Relaxed structures: KNaMoO2F4

Films of KNaMoO2F4 with (100) faces were cut to different thicknesses. Each has the bulk's composition, and bare surfaces. The in-plane lattice was held at the bulk's, and all atoms relaxed.

KNaMoO2F4 (P4/nmm), relaxed in HSE06:
{"group": "P4/nmm", "origin": 2, "cell": {"a": 6.017, "c": 8.337}, "sites": [["F", "8j", 0.0239, 0.0239, 0.2339], ["K", "2a", 0.25, 0.75, 0], ["Mo", "2c", 0.25, 0.25, 0.2413], ["Na", "2c", 0.25, 0.25, 0.7229], ["O", "2c", 0.25, 0.25, 0.0246], ["O", "2c", 0.25, 0.25, 0.449]]}

KNaMoO2F4 (P4/nmm), relaxed in PBEsol:
{"group": "P4/nmm", "origin": 2, "cell": {"a": 5.992, "c": 8.318}, "sites": [["F", "8j", 0.0223, 0.0223, 0.231], ["K", "2a", 0.25, 0.75, 0], ["Mo", "2c", 0.25, 0.25, 0.2383], ["Na", "2c", 0.25, 0.25, 0.7222], ["O", "2c", 0.25, 0.25, 0.0189], ["O", "2c", 0.25, 0.25, 0.4491]]}

KNaMoO2F4 (P4/nmm), relaxed in r2SCAN:
{"group": "P4/nmm", "origin": 2, "cell": {"a": 5.953, "c": 8.304}, "sites": [["F", "8j", 0.0206, 0.0206, 0.2327], ["K", "2a", 0.25, 0.75, 0], ["Mo", "2c", 0.25, 0.25, 0.2407], ["Na", "2c", 0.25, 0.25, 0.7247], ["O", "2c", 0.25, 0.25, 0.021], ["O", "2c", 0.25, 0.25, 0.4512]]}

The (100) surface of KNaMoO2F4 (P4/nmm), 6.0 Å film, relaxed in HSE06:
18
Lattice="6.0171 0 0 0 8.3362 0 0 0 18.7237" pbc="T T F"
F 1.677 6.611 6.183
F 4.34 6.611 6.183
Mo 3.009 6.535 7.466
O 3.009 4.84 7.86
O 3.009 8.23 7.937
K 0 0.158 8.011
Na 3.009 2.794 8.702
F 1.535 6.523 8.88
F 4.483 6.523 8.88
F 1.474 1.814 9.844
F 4.543 1.814 9.844
Na 0 5.542 10.022
K 3.009 8.179 10.713
O 0 0.106 10.787
O 0 3.497 10.863
Mo 0 1.802 11.258
F 1.332 1.725 12.54
F 4.686 1.725 12.54

The (100) surface of KNaMoO2F4 (P4/nmm), 6.0 Å film, relaxed in PBEsol:
18
Lattice="5.9915 0 0 0 8.3185 0 0 0 18.7237" pbc="T T F"
F 1.646 6.634 6.224
F 4.345 6.634 6.224
Mo 2.996 6.541 7.5
O 2.996 4.811 7.832
K 0 0.12 8.041
O 2.996 8.275 7.951
Na 2.996 2.707 8.577
F 1.555 6.515 8.935
F 4.436 6.515 8.935
F 1.44 1.803 9.789
F 4.551 1.803 9.789
Na 0 5.612 10.147
K 2.996 8.198 10.683
O 0 0.044 10.773
O 0 3.508 10.892
Mo 0 1.778 11.223
F 1.35 1.685 12.5
F 4.642 1.685 12.5

The (100) surface of KNaMoO2F4 (P4/nmm), 6.0 Å film, relaxed in r2SCAN:
18
Lattice="5.9533 0 0 0 8.3043 0 0 0 18.7237" pbc="T T F"
F 1.614 6.616 6.244
F 4.339 6.616 6.244
Mo 2.977 6.521 7.51
O 2.977 4.793 7.828
O 2.977 8.261 7.939
K 0 0.12 8.012
Na 2.977 2.655 8.522
F 1.551 6.5 8.96
F 4.402 6.5 8.96
F 1.425 1.804 9.764
F 4.528 1.804 9.764
Na 0 5.649 10.202
K 2.977 8.184 10.712
O 0 0.043 10.784
O 0 3.512 10.895
Mo 0 1.783 11.214
F 1.362 1.688 12.48
F 4.591 1.688 12.48

The (100) surface of KNaMoO2F4 (P4/nmm), 9.0 Å film, relaxed in HSE06:
27
Lattice="6.0171 0 0 0 8.3362 0 0 0 21.7195" pbc="T T F"
F 1.664 6.516 6.394
F 4.353 6.516 6.394
Mo 3.009 6.404 7.684
O 3.009 4.674 7.874
K 0 8.132 7.915
O 3.009 8.166 8.031
Na 3.009 2.45 8.183
F 1.596 6.382 9.09
F 4.421 6.382 9.09
F 1.339 1.918 9.484
F 4.678 1.918 9.484
O 0 0.171 10.86
Mo 0 1.969 10.86
O 0 3.701 10.86
Na 0 5.989 10.86
K 3.009 8.029 10.86
F 1.339 1.918 12.235
F 4.678 1.918 12.235
F 1.596 6.382 12.629
F 4.421 6.382 12.629
Na 3.009 2.45 13.536
O 3.009 8.166 13.689
O 3.009 4.674 13.845
K 0 8.132 13.804
Mo 3.009 6.404 14.036
F 1.664 6.516 15.326
F 4.353 6.516 15.326

The (100) surface of KNaMoO2F4 (P4/nmm), 9.0 Å film, relaxed in PBEsol:
27
Lattice="5.9915 0 0 0 8.3185 0 0 0 21.7195" pbc="T T F"
F 1.627 6.527 6.433
F 4.364 6.527 6.433
Mo 2.996 6.404 7.711
O 2.996 4.645 7.826
K 0 8.103 7.982
O 2.996 8.2 8.023
Na 2.996 2.409 8.131
F 1.609 6.37 9.137
F 4.383 6.37 9.137
F 1.344 1.896 9.482
F 4.648 1.896 9.482
O 0 0.126 10.86
Mo 0 1.947 10.86
O 0 3.699 10.86
Na 0 5.969 10.86
K 2.996 8.046 10.86
F 1.344 1.896 12.237
F 4.648 1.896 12.237
F 1.609 6.37 12.582
F 4.383 6.37 12.582
Na 2.996 2.409 13.588
K 0 8.103 13.738
O 2.996 8.2 13.696
O 2.996 4.645 13.893
Mo 2.996 6.404 14.008
F 1.627 6.527 15.286
F 4.364 6.527 15.286

The (100) surface of KNaMoO2F4 (P4/nmm), 9.0 Å film, relaxed in r2SCAN:
27
Lattice="5.9533 0 0 0 8.3043 0 0 0 21.7195" pbc="T T F"
F 1.605 6.481 6.448
F 4.348 6.481 6.448
Mo 2.977 6.376 7.726
O 2.977 4.623 7.871
K 0 8.117 7.971
O 2.977 8.175 8.011
Na 2.977 2.377 8.113
F 1.589 6.368 9.155
F 4.365 6.368 9.155
F 1.346 1.908 9.48
F 4.608 1.908 9.48
O 0 0.147 10.86
Mo 0 1.966 10.86
O 0 3.713 10.86
Na 0 5.988 10.86
K 2.977 8.065 10.86
F 1.346 1.908 12.24
F 4.608 1.908 12.24
F 1.589 6.368 12.565
F 4.365 6.368 12.565
Na 2.977 2.377 13.607
K 0 8.117 13.749
O 2.977 8.175 13.708
O 2.977 4.623 13.848
Mo 2.977 6.376 13.994
F 1.605 6.481 15.271
F 4.348 6.481 15.271

The (100) surface of KNaMoO2F4 (P4/nmm), 12.0 Å film, relaxed in HSE06:
36
Lattice="6.0171 0 0 0 8.3362 0 0 0 24.7153" pbc="T T F"
F 1.732 6.219 6.065
F 4.285 6.219 6.065
K 0 8.208 6.93
Mo 3.009 6.469 7.412
O 3.009 8.2 7.58
O 3.009 5.034 8.36
F 1.361 6.788 8.599
F 4.656 6.788 8.599
Na 0 6.032 10.18
Na 3.009 3.998 10.329
K 3.009 8.306 10.326
O 0 3.755 10.649
F 1.779 2.173 10.684
F 4.238 2.173 10.684
O 0 0.59 11.079
Mo 0 2.261 11.505
F 1.841 5.881 11.664
F 4.177 5.881 11.664
F 1.168 2.455 13.052
F 4.849 2.455 13.052
Mo 3.009 6.075 13.211
O 3.009 7.746 13.636
F 1.23 6.163 14.032
F 4.787 6.163 14.032
O 3.009 4.581 14.066
K 0 0.03 14.389
Na 0 4.338 14.386
Na 3.009 2.304 14.535
F 1.648 1.548 16.117
F 4.369 1.548 16.117
O 0 3.302 16.355
O 0 0.137 17.135
Mo 0 1.867 17.303
K 3.009 0.128 17.785
F 1.277 2.117 18.651
F 4.741 2.117 18.651

The (100) surface of KNaMoO2F4 (P4/nmm), 12.0 Å film, relaxed in PBEsol:
36
Lattice="5.9915 0 0 0 8.3185 0 0 0 24.7153" pbc="T T F"
F 1.711 6.32 6.1
F 4.28 6.32 6.1
K 0 8.271 7.025
Mo 2.996 6.549 7.455
O 2.996 8.296 7.656
O 2.996 5.083 8.393
F 1.349 6.85 8.65
F 4.643 6.85 8.65
Na 0 6.056 10.209
Na 2.996 4.007 10.339
K 2.996 8.277 10.386
F 1.768 2.158 10.651
F 4.223 2.158 10.651
O 0 3.78 10.659
O 0 0.548 11.099
Mo 0 2.251 11.499
F 1.822 5.872 11.669
F 4.17 5.872 11.669
F 1.174 2.446 13.046
F 4.817 2.446 13.046
Mo 2.996 6.067 13.216
O 2.996 7.77 13.617
O 2.996 4.539 14.056
F 1.228 6.16 14.064
F 4.764 6.16 14.064
K 0 0.041 14.329
Na 0 4.311 14.376
Na 2.996 2.262 14.506
F 1.647 1.469 16.065
F 4.344 1.469 16.065
O 0 3.236 16.322
O 0 0.023 17.059
Mo 0 1.77 17.261
K 2.996 0.048 17.69
F 1.285 1.998 18.615
F 4.707 1.998 18.615

The (100) surface of KNaMoO2F4 (P4/nmm), 12.0 Å film, relaxed in r2SCAN:
36
Lattice="5.9533 0 0 0 8.3043 0 0 0 24.7153" pbc="T T F"
F 1.683 6.305 6.124
F 4.271 6.305 6.124
K 0 0.002 7.08
Mo 2.977 6.522 7.468
O 2.977 8.268 7.661
O 2.977 5.043 8.381
F 1.348 6.825 8.696
F 4.605 6.825 8.696
Na 0 6.066 10.245
Na 2.977 4.017 10.351
K 2.977 8.24 10.415
F 1.763 2.159 10.643
F 4.191 2.159 10.643
O 0 3.781 10.656
O 0 0.546 11.104
Mo 0 2.253 11.489
F 1.802 5.85 11.674
F 4.151 5.85 11.674
F 1.174 2.454 13.041
F 4.779 2.454 13.041
Mo 2.977 6.051 13.226
O 2.977 7.758 13.611
O 2.977 4.523 14.059
F 1.214 6.145 14.072
F 4.739 6.145 14.072
K 0 0.064 14.3
Na 0 4.288 14.364
Na 2.977 2.238 14.47
F 1.628 1.48 16.02
F 4.325 1.48 16.02
O 0 3.262 16.334
O 0 0.036 17.055
Mo 0 1.782 17.247
K 2.977 8.302 17.635
F 1.294 2 18.592
F 4.659 2 18.592
